Relaxed structures: Pb3SnSe4

Hydrostatic pressure was applied to Pb3SnSe4. The atoms and the lattice relaxed at each pressure.

Pb3SnSe4 (C2/m), relaxed in HSE06 (VASP):
{"group": "C2/m", "cell": {"a": 14.387, "b": 4.334, "c": 7.513, "beta": 100.06}, "sites": [["Pb", "2b", 0, 0.5, 0], ["Pb", "4i", 0.2485, 0, 0.2504], ["Se", "4i", 0.122, 0.5, 0.379], ["Se", "4i", 0.1242, 0, 0.8697], ["Sn", "2c", 0, 0, 0.5]]}

Pb3SnSe4 (C2/m), relaxed in PBEsol (VASP):
{"group": "C2/m", "cell": {"a": 14.223, "b": 4.288, "c": 7.431, "beta": 100.06}, "sites": [["Pb", "2b", 0, 0.5, 0], ["Pb", "4i", 0.2475, 0, 0.2497], ["Se", "4i", 0.1217, 0.5, 0.3797], ["Se", "4i", 0.1242, 0, 0.8689], ["Sn", "2c", 0, 0, 0.5]]}

Pb3SnSe4 (C2/m), relaxed in MS0 (VASP):
{"group": "C2/m", "cell": {"a": 14.348, "b": 4.326, "c": 7.499, "beta": 100.06}, "sites": [["Pb", "2b", 0, 0.5, 0], ["Pb", "4i", 0.2484, 0, 0.2502], ["Se", "4i", 0.122, 0.5, 0.3789], ["Se", "4i", 0.1242, 0, 0.8698], ["Sn", "2c", 0, 0, 0.5]]}

Pb3SnSe4 (C2/m), relaxed in vdW-DF-cx (SIESTA):
{"group": "C2/m", "cell": {"a": 14.414, "b": 4.345, "c": 7.528, "beta": 100.04}, "sites": [["Pb", "2b", 0, 0.5, 0], ["Pb", "4i", 0.2479, 0, 0.2497], ["Se", "4i", 0.1223, 0.5, 0.3787], ["Se", "4i", 0.1244, 0, 0.8702], ["Sn", "2c", 0, 0, 0.5]]}

Pb3SnSe4 (C2/m), at 1 GPa, relaxed in HSE06 (VASP):
{"group": "C2/m", "cell": {"a": 14.299, "b": 4.307, "c": 7.465, "beta": 100.05}, "sites": [["Pb", "2b", 0, 0.5, 0], ["Pb", "4i", 0.2482, 0, 0.2502], ["Se", "4i", 0.1219, 0.5, 0.3792], ["Se", "4i", 0.1242, 0, 0.8695], ["Sn", "2c", 0, 0, 0.5]]}

Pb3SnSe4 (C2/m), at 1 GPa, relaxed in PBEsol (VASP):
{"group": "C2/m", "cell": {"a": 14.139, "b": 4.263, "c": 7.386, "beta": 100.05}, "sites": [["Pb", "2b", 0, 0.5, 0], ["Pb", "4i", 0.2472, 0, 0.2495], ["Se", "4i", 0.1216, 0.5, 0.3799], ["Se", "4i", 0.1242, 0, 0.8686], ["Sn", "2c", 0, 0, 0.5]]}

Pb3SnSe4 (C2/m), at 1 GPa, relaxed in r2SCAN (VASP):
{"group": "C2/m", "cell": {"a": 14.312, "b": 4.315, "c": 7.477, "beta": 100.06}, "sites": [["Pb", "2b", 0, 0.5, 0], ["Pb", "4i", 0.248, 0, 0.2501], ["Se", "4i", 0.1218, 0.5, 0.3794], ["Se", "4i", 0.1242, 0, 0.8692], ["Sn", "2c", 0, 0, 0.5]]}

Pb3SnSe4 (C2/m), at 1 GPa, relaxed in MS0 (VASP):
{"group": "C2/m", "cell": {"a": 14.256, "b": 4.299, "c": 7.451, "beta": 100.06}, "sites": [["Pb", "2b", 0, 0.5, 0], ["Pb", "4i", 0.2479, 0, 0.2499], ["Se", "4i", 0.1219, 0.5, 0.3791], ["Se", "4i", 0.1242, 0, 0.8695], ["Sn", "2c", 0, 0, 0.5]]}

Pb3SnSe4 (C2/m), at 1 GPa, relaxed in vdW-DF-cx (SIESTA):
{"group": "C2/m", "cell": {"a": 14.329, "b": 4.318, "c": 7.48, "beta": 100.03}, "sites": [["Pb", "2b", 0, 0.5, 0], ["Pb", "4i", 0.2479, 0, 0.2497], ["Se", "4i", 0.1223, 0.5, 0.3788], ["Se", "4i", 0.1244, 0, 0.8701], ["Sn", "2c", 0, 0, 0.5]]}

Pb3SnSe4 (C2/m), at 2 GPa, relaxed in HSE06 (VASP):
{"group": "C2/m", "cell": {"a": 14.215, "b": 4.282, "c": 7.423, "beta": 100.07}, "sites": [["Pb", "2b", 0, 0.5, 0], ["Pb", "4i", 0.248, 0, 0.2501], ["Se", "4i", 0.1218, 0.5, 0.3794], ["Se", "4i", 0.1242, 0, 0.8693], ["Sn", "2c", 0, 0, 0.5]]}

Pb3SnSe4 (C2/m), at 2 GPa, relaxed in PBEsol (VASP):
{"group": "C2/m", "cell": {"a": 14.06, "b": 4.239, "c": 7.347, "beta": 100.07}, "sites": [["Pb", "2b", 0, 0.5, 0], ["Pb", "4i", 0.247, 0, 0.2493], ["Se", "4i", 0.1216, 0.5, 0.3802], ["Se", "4i", 0.1242, 0, 0.8683], ["Sn", "2c", 0, 0, 0.5]]}

Pb3SnSe4 (C2/m), at 2 GPa, relaxed in r2SCAN (VASP):
{"group": "C2/m", "cell": {"a": 14.23, "b": 4.29, "c": 7.434, "beta": 100.06}, "sites": [["Pb", "2b", 0, 0.5, 0], ["Pb", "4i", 0.2477, 0, 0.2499], ["Se", "4i", 0.1217, 0.5, 0.3796], ["Se", "4i", 0.1242, 0, 0.8689], ["Sn", "2c", 0, 0, 0.5]]}

Pb3SnSe4 (C2/m), at 2 GPa, relaxed in MS0 (VASP):
{"group": "C2/m", "cell": {"a": 14.164, "b": 4.275, "c": 7.41, "beta": 100.06}, "sites": [["Pb", "2b", 0, 0.5, 0], ["Pb", "4i", 0.2475, 0, 0.2496], ["Se", "4i", 0.1218, 0.5, 0.3794], ["Se", "4i", 0.1242, 0, 0.8692], ["Sn", "2c", 0, 0, 0.5]]}

Pb3SnSe4 (C2/m), at 2 GPa, relaxed in vdW-DF-cx (SIESTA):
{"group": "C2/m", "cell": {"a": 14.237, "b": 4.295, "c": 7.442, "beta": 100.06}, "sites": [["Pb", "2b", 0, 0.5, 0], ["Pb", "4i", 0.2477, 0, 0.2496], ["Se", "4i", 0.1222, 0.5, 0.379], ["Se", "4i", 0.1244, 0, 0.8698], ["Sn", "2c", 0, 0, 0.5]]}

Pb3SnSe4 (C2/m), at 3 GPa, relaxed in HSE06 (VASP):
{"group": "C2/m", "cell": {"a": 14.141, "b": 4.258, "c": 7.383, "beta": 100.06}, "sites": [["Pb", "2b", 0, 0.5, 0], ["Pb", "4i", 0.2477, 0, 0.2499], ["Se", "4i", 0.1217, 0.5, 0.3796], ["Se", "4i", 0.1242, 0, 0.869], ["Sn", "2c", 0, 0, 0.5]]}

Pb3SnSe4 (C2/m), at 3 GPa, relaxed in PBEsol (VASP):
{"group": "C2/m", "cell": {"a": 13.988, "b": 4.216, "c": 7.308, "beta": 100.07}, "sites": [["Pb", "2b", 0, 0.5, 0], ["Pb", "4i", 0.2468, 0, 0.2492], ["Se", "4i", 0.1215, 0.5, 0.3805], ["Se", "4i", 0.1241, 0, 0.868], ["Sn", "2c", 0, 0, 0.5]]}

Pb3SnSe4 (C2/m), at 3 GPa, relaxed in r2SCAN (VASP):
{"group": "C2/m", "cell": {"a": 14.154, "b": 4.266, "c": 7.395, "beta": 100.07}, "sites": [["Pb", "2b", 0, 0.5, 0], ["Pb", "4i", 0.2475, 0, 0.2498], ["Se", "4i", 0.1216, 0.5, 0.3798], ["Se", "4i", 0.1242, 0, 0.8687], ["Sn", "2c", 0, 0, 0.5]]}

Pb3SnSe4 (C2/m), at 3 GPa, relaxed in MS0 (VASP):
{"group": "C2/m", "cell": {"a": 14.081, "b": 4.252, "c": 7.368, "beta": 100.05}, "sites": [["Pb", "2b", 0, 0.5, 0], ["Pb", "4i", 0.2472, 0, 0.2494], ["Se", "4i", 0.1218, 0.5, 0.3797], ["Se", "4i", 0.1242, 0, 0.8688], ["Sn", "2c", 0, 0, 0.5]]}

Pb3SnSe4 (C2/m), at 3 GPa, relaxed in vdW-DF-cx (SIESTA):
{"group": "C2/m", "cell": {"a": 14.171, "b": 4.271, "c": 7.402, "beta": 100.06}, "sites": [["Pb", "2b", 0, 0.5, 0], ["Pb", "4i", 0.2475, 0, 0.2495], ["Se", "4i", 0.1221, 0.5, 0.3793], ["Se", "4i", 0.1243, 0, 0.8695], ["Sn", "2c", 0, 0, 0.5]]}
